Relaxed structures: ScFeAl5

One point defect at a time was put into ScFeAl5: Sc-on-Al antisite (12-fold site); Al vacancy (11-fold site). The perfect cell has 28 atoms. Its lattice was held, and the atoms relaxed.

ScFeAl5 (P4/mmm), relaxed in r2SCAN (VASP):
{"group": "P4/mmm", "cell": {"a": 4.119, "c": 6.625}, "sites": [["Al", "1c", 0.5, 0.5, 0], ["Al", "4i", 0, 0.5, 0.3072], ["Fe", "1b", 0, 0, 0.5], ["Sc", "1a", 0, 0, 0]]}

ScFeAl5 (P4/mmm), relaxed in PBEsol (VASP):
{"group": "P4/mmm", "cell": {"a": 4.099, "c": 6.644}, "sites": [["Al", "1c", 0.5, 0.5, 0], ["Al", "4i", 0, 0.5, 0.3063], ["Fe", "1b", 0, 0, 0.5], ["Sc", "1a", 0, 0, 0]]}

A neutral Sc-on-Al antisite (12-fold site) in ScFeAl5 (P4/mmm), 28-atom cell, relaxed in r2SCAN (VASP):
{"group": "I4/mmm", "cell": {"a": 8.238, "c": 13.25}, "sites": [["Al", "2a", 0, 0, 0], ["Al", "4c", 0, 0.5, 0], ["Al", "16n", 0, 0.2486, 0.1538], ["Al", "16n", 0, 0.2574, 0.3462], ["Fe", "8f", 0.25, 0.25, 0.25], ["Sc", "2b", 0, 0, 0.5], ["Sc", "8h", 0.2441, 0.2441, 0]]}

A neutral Sc-on-Al antisite (12-fold site) in ScFeAl5 (P4/mmm), 28-atom cell, relaxed in PBEsol (VASP):
{"group": "I4/mmm", "cell": {"a": 8.198, "c": 13.287}, "sites": [["Al", "2a", 0, 0, 0], ["Al", "4c", 0, 0.5, 0], ["Al", "16n", 0, 0.2489, 0.1535], ["Al", "16n", 0, 0.255, 0.3469], ["Fe", "8f", 0.25, 0.25, 0.25], ["Sc", "2b", 0, 0, 0.5], ["Sc", "8h", 0.2443, 0.2443, 0]]}

A neutral Al vacancy (11-fold site) in ScFeAl5 (P4/mmm), 28-atom cell, relaxed in r2SCAN (VASP):
27
Lattice="0 8.2376 0 -8.2376 0 0 4.1188 4.1188 6.625" pbc="T T T"
Sc -4.119 0.009 0
Al -6.168 2.059 0.002
Al -2.07 2.059 0.002
Sc -4.119 4.11 0
Sc 0 4.111 0.029
Sc 0 8.245 0.029
Al -4.119 2.059 2.047
Al -6.167 4.09 2.035
Al -2.071 4.09 2.035
Al 0 6.178 2.032
Al -6.167 8.267 2.035
Al -2.071 8.267 2.035
Al -4.119 6.178 2.052
Fe -4.119 4.122 3.339
Fe 0 4.121 3.283
Fe -4.119 8.234 3.339
Fe 0 8.236 3.283
Al 0 10.297 4.459
Al -2.049 4.106 4.591
Al 2.049 4.106 4.591
Al -4.119 6.178 4.644
Al 0 6.178 4.576
Al -2.049 8.251 4.591
Al 2.049 8.251 4.591
Al -4.119 10.297 4.607
Al -2.041 10.297 6.621
Al 2.041 10.297 6.621

A neutral Al vacancy (11-fold site) in ScFeAl5 (P4/mmm), 28-atom cell, relaxed in PBEsol (VASP):
27
Lattice="0 8.198 0 -8.198 0 0 4.099 4.099 6.6437" pbc="T T T"
Sc -4.099 0.009 0.002
Al -6.151 2.05 0.011
Al -2.047 2.05 0.011
Sc -4.099 4.09 0.002
Sc 0 4.102 0.021
Sc 0 8.195 0.021
Al -4.099 2.05 2.046
Al -6.149 4.056 2.037
Al -2.049 4.056 2.037
Al -4.099 6.149 2.046
Al 0 6.149 2.032
Al -6.149 8.241 2.037
Al -2.049 8.241 2.037
Fe -4.099 4.104 3.341
Fe 0 4.11 3.306
Fe -4.099 8.193 3.341
Fe 0 8.187 3.306
Al 0 10.248 4.457
Al -2.04 4.092 4.612
Al 2.04 4.092 4.612
Al 0 6.149 4.599
Al -2.04 8.205 4.612
Al 2.04 8.205 4.612
Al -4.099 10.248 4.621
Al -4.099 6.149 4.658
Al -2.032 10.248 6.638
Al 2.032 10.248 6.638
